Computed properties of La3Cu2Ga2 (C2/m)

This crystal was built from La3Cu2Si2 (C2/m) by replacing Si by Ga.

Method
Our DFT code relaxed the cell in r2SCAN, with our DFT code's soft PAW datasets, plane waves to 500 eV, Gaussian smearing of 0.1 eV. A copy was also relaxed with PBEsol (our DFT code), the machine-learned potential MACE-MPA-0 and BEEF-vdW (VASP).

Computing times, on virtual CPUs of a shared AMD EPYC server
Method | k-points | One run
r2SCAN (our DFT code) | 9×9×6 | 2.2 min on 1 CPU
PBEsol (our DFT code) | 9×9×6 | 86 s on 1 CPU
BEEF-vdW (VASP) | 9×9×6 | not given
r2SCAN+SOC (our DFT code) | 9×9×6 | 1.8 min on 4 CPUs
MACE-MPA-0 | n/a | under 1 s on 1 CPU
One run is the wall time to compute the 7-atom cell from scratch, at fixed geometry with those k-points, plus any analysis of its bands, orbitals and charges, which differs between methods.

BEEF-vdW is a GGA with nonlocal correlation for dispersion forces, fitted with surface chemistry in mind. The density of states is a broadened average over interpolated bands, and can be 20% or more from the value at the Fermi level itself.

Structure
data_La3Cu2Ga2
_symmetry_space_group_name_H-M 'C2/m'
_symmetry_Int_Tables_number 12
_cell_length_a 11.226
_cell_length_b 4.491
_cell_length_c 7.413
_cell_angle_alpha 90
_cell_angle_beta 111.03
_cell_angle_gamma 90
loop_
_atom_site_label
_atom_site_fract_x
_atom_site_fract_y
_atom_site_fract_z
Ga1 0.5266 0 0.3403
Cu1 0.3061 0 0.0705
La1 0 0 0
La2 0.1833 0 0.6517

Properties
Property | r2SCAN | PBEsol | MACE-MPA-0 | BEEF-vdW
Formation energy (eV/atom) | −0.444 | −0.372 | −0.411 | −0.416
Volume per atom (Å³) | 24.92 | 23.72 | 25.03 | 25.46
Bulk modulus (GPa) | 56 | 57 | 40 | n/a
Density of states within 0.4 eV of E_F (states/eV per atom) | 0.82 | 0.96 | n/a | 1.01
Shear modulus (GPa) | 21 | 18 | 14 | n/a
Debye temperature from elasticity (K) | 206 | 187 | 167 | n/a

It has no band gap in r2SCAN. PBEsol in the program GPAW has no result, as it didn't converge within the allowed steps.

Stability
At 0 K, PBEsol finds no imaginary vibration at the zone centre.